Relaxed structures: MgScInAl

In MgScInAl, every Al atom was replaced by Si, Zn or Ga. Each began in the structure of MgScInAl, and the atoms and the lattice relaxed within its symmetry.

MgScInAl (Pmmm), relaxed in r2SCAN+D3(BJ)-ATM (our DFT code):
{"group": "Pmmm", "cell": {"a": 4.251, "b": 4.297, "c": 4.352}, "sites": [["Al", "1f", 0.5, 0.5, 0], ["In", "1d", 0.5, 0, 0.5], ["Mg", "1g", 0, 0.5, 0.5], ["Sc", "1a", 0, 0, 0]]}

MgScInAl (Pmmm), relaxed in OFR2 (VASP):
{"group": "Pmmm", "cell": {"a": 4.242, "b": 4.294, "c": 4.346}, "sites": [["Al", "1f", 0.5, 0.5, 0], ["In", "1d", 0.5, 0, 0.5], ["Mg", "1g", 0, 0.5, 0.5], ["Sc", "1a", 0, 0, 0]]}

MgScInAl (Pmmm), relaxed in HSE06 (our DFT code):
{"group": "Pmmm", "cell": {"a": 4.292, "b": 4.32, "c": 4.371}, "sites": [["Al", "1f", 0.5, 0.5, 0], ["In", "1d", 0.5, 0, 0.5], ["Mg", "1g", 0, 0.5, 0.5], ["Sc", "1a", 0, 0, 0]]}

MgScInAl (Pmmm), relaxed in HSE12s (our DFT code):
{"group": "Pmmm", "cell": {"a": 4.297, "b": 4.323, "c": 4.375}, "sites": [["Al", "1f", 0.5, 0.5, 0], ["In", "1d", 0.5, 0, 0.5], ["Mg", "1g", 0, 0.5, 0.5], ["Sc", "1a", 0, 0, 0]]}

MgScInSi (Pmmm), relaxed in PBEsol (our DFT code):
{"group": "Pmmm", "cell": {"a": 4.072, "b": 4.188, "c": 4.461}, "sites": [["In", "1d", 0.5, 0, 0.5], ["Mg", "1g", 0, 0.5, 0.5], ["Sc", "1a", 0, 0, 0], ["Si", "1f", 0.5, 0.5, 0]]}

MgScInSi (Pmmm), relaxed in AM05 (VASP):
{"group": "Pmmm", "cell": {"a": 4.079, "b": 4.183, "c": 4.454}, "sites": [["In", "1d", 0.5, 0, 0.5], ["Mg", "1g", 0, 0.5, 0.5], ["Sc", "1a", 0, 0, 0], ["Si", "1f", 0.5, 0.5, 0]]}

MgScInSi (Pmmm), relaxed in OFR2 (VASP):
{"group": "Pmmm", "cell": {"a": 4.078, "b": 4.207, "c": 4.47}, "sites": [["In", "1d", 0.5, 0, 0.5], ["Mg", "1g", 0, 0.5, 0.5], ["Sc", "1a", 0, 0, 0], ["Si", "1f", 0.5, 0.5, 0]]}

MgScInSi (Pmmm), relaxed in HSE06 (our DFT code):
{"group": "Pmmm", "cell": {"a": 4.102, "b": 4.222, "c": 4.511}, "sites": [["In", "1d", 0.5, 0, 0.5], ["Mg", "1g", 0, 0.5, 0.5], ["Sc", "1a", 0, 0, 0], ["Si", "1f", 0.5, 0.5, 0]]}

MgScInSi (Pmmm), relaxed in HSE12s (our DFT code):
{"group": "Pmmm", "cell": {"a": 4.1, "b": 4.221, "c": 4.525}, "sites": [["In", "1d", 0.5, 0, 0.5], ["Mg", "1g", 0, 0.5, 0.5], ["Sc", "1a", 0, 0, 0], ["Si", "1f", 0.5, 0.5, 0]]}

MgScInZn (Pmmm), relaxed in PBEsol (our DFT code):
{"group": "Pmmm", "cell": {"a": 3.979, "b": 4.411, "c": 4.446}, "sites": [["In", "1f", 0.5, 0.5, 0], ["Mg", "1g", 0, 0.5, 0.5], ["Sc", "1a", 0, 0, 0], ["Zn", "1d", 0.5, 0, 0.5]]}

MgScInZn (Pmmm), relaxed in AM05 (VASP):
{"group": "Pmmm", "cell": {"a": 3.989, "b": 4.416, "c": 4.449}, "sites": [["In", "1f", 0.5, 0.5, 0], ["Mg", "1g", 0, 0.5, 0.5], ["Sc", "1a", 0, 0, 0], ["Zn", "1d", 0.5, 0, 0.5]]}

MgScInZn (Pmmm), relaxed in OFR2 (VASP):
{"group": "Pmmm", "cell": {"a": 4.0, "b": 4.403, "c": 4.429}, "sites": [["In", "1f", 0.5, 0.5, 0], ["Mg", "1g", 0, 0.5, 0.5], ["Sc", "1a", 0, 0, 0], ["Zn", "1d", 0.5, 0, 0.5]]}

MgScInZn (Pmmm), relaxed in HSE06 (our DFT code):
{"group": "Pmmm", "cell": {"a": 3.997, "b": 4.49, "c": 4.525}, "sites": [["In", "1f", 0.5, 0.5, 0], ["Mg", "1g", 0, 0.5, 0.5], ["Sc", "1a", 0, 0, 0], ["Zn", "1d", 0.5, 0, 0.5]]}

MgScInZn (Pmmm), relaxed in HSE12s (our DFT code):
{"group": "Pmmm", "cell": {"a": 4.007, "b": 4.5, "c": 4.536}, "sites": [["In", "1f", 0.5, 0.5, 0], ["Mg", "1g", 0, 0.5, 0.5], ["Sc", "1a", 0, 0, 0], ["Zn", "1d", 0.5, 0, 0.5]]}

MgScInGa (Pmmm), relaxed in PBEsol (our DFT code):
{"group": "Pmmm", "cell": {"a": 4.172, "b": 4.286, "c": 4.357}, "sites": [["Ga", "1f", 0.5, 0.5, 0], ["In", "1d", 0.5, 0, 0.5], ["Mg", "1g", 0, 0.5, 0.5], ["Sc", "1a", 0, 0, 0]]}

MgScInGa (Pmmm), relaxed in AM05 (VASP):
{"group": "Pmmm", "cell": {"a": 4.182, "b": 4.286, "c": 4.357}, "sites": [["Ga", "1f", 0.5, 0.5, 0], ["In", "1d", 0.5, 0, 0.5], ["Mg", "1g", 0, 0.5, 0.5], ["Sc", "1a", 0, 0, 0]]}

MgScInGa (Pmmm), relaxed in r2SCAN+D3(BJ)-ATM (our DFT code):
{"group": "Pmmm", "cell": {"a": 4.19, "b": 4.289, "c": 4.362}, "sites": [["Ga", "1f", 0.5, 0.5, 0], ["In", "1d", 0.5, 0, 0.5], ["Mg", "1g", 0, 0.5, 0.5], ["Sc", "1a", 0, 0, 0]]}

MgScInGa (Pmmm), relaxed in OFR2 (VASP):
{"group": "Pmmm", "cell": {"a": 4.172, "b": 4.281, "c": 4.355}, "sites": [["Ga", "1f", 0.5, 0.5, 0], ["In", "1d", 0.5, 0, 0.5], ["Mg", "1g", 0, 0.5, 0.5], ["Sc", "1a", 0, 0, 0]]}

MgScInGa (Pmmm), relaxed in HSE06 (our DFT code):
{"group": "Pmmm", "cell": {"a": 4.23, "b": 4.308, "c": 4.398}, "sites": [["Ga", "1f", 0.5, 0.5, 0], ["In", "1d", 0.5, 0, 0.5], ["Mg", "1g", 0, 0.5, 0.5], ["Sc", "1a", 0, 0, 0]]}

MgScInGa (Pmmm), relaxed in HSE12s (our DFT code):
{"group": "Pmmm", "cell": {"a": 4.237, "b": 4.312, "c": 4.404}, "sites": [["Ga", "1f", 0.5, 0.5, 0], ["In", "1d", 0.5, 0, 0.5], ["Mg", "1g", 0, 0.5, 0.5], ["Sc", "1a", 0, 0, 0]]}

MgScInSi (Pmmm), held on the lattice of MgScInAl, relaxed in r2SCAN (our DFT code):
{"group": "Pmmm", "cell": {"a": 4.268, "b": 4.321, "c": 4.376}, "sites": [["In", "1d", 0.5, 0, 0.5], ["Mg", "1g", 0, 0.5, 0.5], ["Sc", "1a", 0, 0, 0], ["Si", "1f", 0.5, 0.5, 0]]}

MgScInSi (Pmmm), held on the lattice of MgScInAl, relaxed in PBEsol (our DFT code):
{"group": "Pmmm", "cell": {"a": 4.239, "b": 4.294, "c": 4.347}, "sites": [["In", "1d", 0.5, 0, 0.5], ["Mg", "1g", 0, 0.5, 0.5], ["Sc", "1a", 0, 0, 0], ["Si", "1f", 0.5, 0.5, 0]]}

MgScInSi (Pmmm), held on the lattice of MgScInAl, relaxed in AM05 (VASP):
{"group": "Pmmm", "cell": {"a": 4.245, "b": 4.292, "c": 4.348}, "sites": [["In", "1d", 0.5, 0, 0.5], ["Mg", "1g", 0, 0.5, 0.5], ["Sc", "1a", 0, 0, 0], ["Si", "1f", 0.5, 0.5, 0]]}

MgScInSi (Pmmm), held on the lattice of MgScInAl, relaxed in OFR2 (VASP):
{"group": "Pmmm", "cell": {"a": 4.242, "b": 4.294, "c": 4.347}, "sites": [["In", "1d", 0.5, 0, 0.5], ["Mg", "1g", 0, 0.5, 0.5], ["Sc", "1a", 0, 0, 0], ["Si", "1f", 0.5, 0.5, 0]]}

MgScInSi (Pmmm), held on the lattice of MgScInAl, relaxed in HSE06 (our DFT code):
{"group": "Pmmm", "cell": {"a": 4.292, "b": 4.32, "c": 4.371}, "sites": [["In", "1d", 0.5, 0, 0.5], ["Mg", "1g", 0, 0.5, 0.5], ["Sc", "1a", 0, 0, 0], ["Si", "1f", 0.5, 0.5, 0]]}

MgScInSi (Pmmm), held on the lattice of MgScInAl, relaxed in HSE12s (our DFT code):
{"group": "Pmmm", "cell": {"a": 4.297, "b": 4.322, "c": 4.376}, "sites": [["In", "1d", 0.5, 0, 0.5], ["Mg", "1g", 0, 0.5, 0.5], ["Sc", "1a", 0, 0, 0], ["Si", "1f", 0.5, 0.5, 0]]}
